Crystal record: In4TeSeS2 (Pm)

The starting structure is that of InS (Pnnm), with 1/4 of the S replaced by Te and 1/4 of the S replaced by Se in one ordered arrangement.

The geometry is from PBEsol (VASP, 450 eV cutoff) under symmetry constraints. Single-point runs followed with the hybrid HSE06@PBE (GPAW). Values from the machine-learned potential MACE-MPA-0 follow a separate relaxation.

Computing times, on virtual CPUs of a shared server
Method | k-points | One run
PBEsol (VASP) | 6×7×3 | not given
HSE06@PBE (GPAW) | 3×4×2 | 3.1 min on 2 CPUs
MACE-MPA-0 | n/a | under 1 s on 1 CPU
One run is the wall time to compute the 8-atom cell from scratch, at fixed geometry with those k-points, plus any analysis of its bands, orbitals and charges, which differs between methods.

The HSE06@PBE k-mesh misses a band edge, which was reached by a step of 0.39 eV along the PBEsol bands. Spin-orbit coupling is left out of the properties listed below, though the crystal holds Te. The formation energy's elemental references include the S8 molecule. In PBEsol, the valence edge lies off the points of symmetry and was only roughly located, which at times puts the hole mass 10% or more off.

The crystal is monoclinic (Pm). Its primitive cell in fractional coordinates:
a, b, c = 4.601, 4.111, 10.98 Å; α, β, γ = 90°, 89.47°, 90°
S 0.5275 0.5 0.8466
S 0.9833 0 0.3513
Se 0.027 0 0.6456
In 0.4015 0.5 0.6239
In 0.6502 0.5 0.3912
In 0.8681 0 0.8766
In 0.0546 0 0.1201
Te 0.4879 0.5 0.1447

Property | Method and value
Band gap (eV) | PBEsol gives 0.47, HSE06@PBE gives 1.05
Formation energy (eV/atom) | PBEsol gives −0.422, MACE-MPA-0 gives −0.423
Volume per atom (Å³) | PBEsol gives 25.96, MACE-MPA-0 gives 28.82
Bulk modulus (GPa) | MACE-MPA-0 gives 21
Harmonic-mean electron mass (m_e) | PBEsol gives 0.256
Harmonic-mean hole mass (m_e) | PBEsol gives 0.36
Highest TO phonon at Γ (cm⁻¹) | PBEsol gives 289, MACE-MPA-0 gives 281

In PBEsol the gap is indirect.

At 0 K, PBEsol finds no imaginary vibration at the zone centre.